Relaxed structures: Mg2Sn

In Mg2Sn, every Mg atom was replaced by Li or In. Each began in the structure of Mg2Sn, and the atoms and the lattice relaxed within its symmetry.

Mg2Sn (Fm-3m), relaxed in PBEsol (GPAW):
{"group": "Fm-3m", "cell": {"a": 6.734}, "sites": [["Mg", "8c", 0.25, 0.25, 0.25], ["Sn", "4a", 0, 0, 0]]}

Mg2Sn (Fm-3m), relaxed in optB86b-vdW (VASP):
{"group": "Fm-3m", "cell": {"a": 6.781}, "sites": [["Mg", "8c", 0.25, 0.25, 0.25], ["Sn", "4a", 0, 0, 0]]}

Mg2Sn (Fm-3m), relaxed in LAK (VASP):
{"group": "Fm-3m", "cell": {"a": 6.834}, "sites": [["Mg", "8c", 0.25, 0.25, 0.25], ["Sn", "4a", 0, 0, 0]]}

Mg2Sn (Fm-3m), relaxed in vdW-DF-C09 (SIESTA):
{"group": "Fm-3m", "cell": {"a": 6.765}, "sites": [["Mg", "8c", 0.25, 0.25, 0.25], ["Sn", "4a", 0, 0, 0]]}

Li2Sn (Fm-3m), unstable to distortion according to a learned potential, relaxed in PBEsol (GPAW):
{"group": "Fm-3m", "cell": {"a": 6.494}, "sites": [["Li", "8c", 0.25, 0.25, 0.25], ["Sn", "4a", 0, 0, 0]]}

Li2Sn (Fm-3m), unstable to distortion according to a learned potential, relaxed in optB86b-vdW (VASP):
{"group": "Fm-3m", "cell": {"a": 6.548}, "sites": [["Li", "8c", 0.25, 0.25, 0.25], ["Sn", "4a", 0, 0, 0]]}

Li2Sn (Fm-3m), unstable to distortion according to a learned potential, relaxed in LAK (VASP):
{"group": "Fm-3m", "cell": {"a": 6.661}, "sites": [["Li", "8c", 0.25, 0.25, 0.25], ["Sn", "4a", 0, 0, 0]]}

Li2Sn (Fm-3m), unstable to distortion according to a learned potential, relaxed in vdW-DF-C09 (SIESTA):
{"group": "Fm-3m", "cell": {"a": 6.549}, "sites": [["Li", "8c", 0.25, 0.25, 0.25], ["Sn", "4a", 0, 0, 0]]}

In2Sn (Fm-3m), relaxed in PBEsol (GPAW):
{"group": "Fm-3m", "cell": {"a": 7.084}, "sites": [["In", "8c", 0.25, 0.25, 0.25], ["Sn", "4a", 0, 0, 0]]}

In2Sn (Fm-3m), relaxed in optB86b-vdW (VASP):
{"group": "Fm-3m", "cell": {"a": 7.19}, "sites": [["In", "8c", 0.25, 0.25, 0.25], ["Sn", "4a", 0, 0, 0]]}

In2Sn (Fm-3m), held on the lattice of Mg2Sn, relaxed in PBEsol (GPAW):
{"group": "Fm-3m", "cell": {"a": 6.734}, "sites": [["In", "8c", 0.25, 0.25, 0.25], ["Sn", "4a", 0, 0, 0]]}

In2Sn (Fm-3m), held on the lattice of Mg2Sn, relaxed in optB86b-vdW (VASP):
{"group": "Fm-3m", "cell": {"a": 6.781}, "sites": [["In", "8c", 0.25, 0.25, 0.25], ["Sn", "4a", 0, 0, 0]]}
